Relaxed structures: ScCd3

Films of ScCd3 with (0001) faces were cut to different thicknesses. Each has the bulk's composition, and bare surfaces. The in-plane lattice was held at the bulk's, and all atoms relaxed.

The (0001) surface of ScCd3 (P63/mmc), 4.9 Å film, relaxed in PBE (Quantum ESPRESSO):
8
Lattice="6.4087 0 0 -3.2044 5.5501 0 0 0 15.4514" pbc="T T F"
Cd 1.519 0.877 6.246
Cd 4.889 0.877 6.246
Cd 3.204 3.796 6.246
Sc 0 3.7 6.934
Sc 3.204 1.85 8.518
Cd 0 1.754 9.205
Cd -1.685 4.673 9.205
Cd 1.685 4.673 9.205

The (0001) surface of ScCd3 (P63/mmc), 7.4 Å film, relaxed in PBE (Quantum ESPRESSO):
12
Lattice="6.4087 0 0 -3.2044 5.5501 0 0 0 17.9028" pbc="T T F"
Cd 1.557 0.899 6.397
Cd 4.852 0.899 6.397
Cd 3.204 3.753 6.397
Sc 0 3.7 6.54
Cd 0 1.848 8.951
Sc 3.204 1.85 8.951
Cd -1.604 4.626 8.951
Cd 1.604 4.626 8.951
Sc 0 3.7 11.363
Cd 1.557 0.899 11.506
Cd 4.852 0.899 11.506
Cd 3.204 3.753 11.506

The (0001) surface of ScCd3 (P63/mmc), 9.8 Å film, relaxed in PBE (Quantum ESPRESSO):
16
Lattice="6.4087 0 0 -3.2044 5.5501 0 0 0 20.3542" pbc="T T F"
Cd 1.534 0.885 6.377
Cd 4.875 0.885 6.377
Cd 3.204 3.779 6.377
Sc 0 3.7 6.571
Sc 3.204 1.85 8.819
Cd 0 1.863 8.978
Cd -1.591 4.619 8.978
Cd 1.591 4.619 8.978
Cd 1.613 0.931 11.376
Cd 4.796 0.931 11.376
Cd 3.204 3.687 11.376
Sc 0 3.7 11.536
Sc 3.204 1.85 13.783
Cd 0 1.771 13.977
Cd -1.671 4.665 13.977
Cd 1.671 4.665 13.977
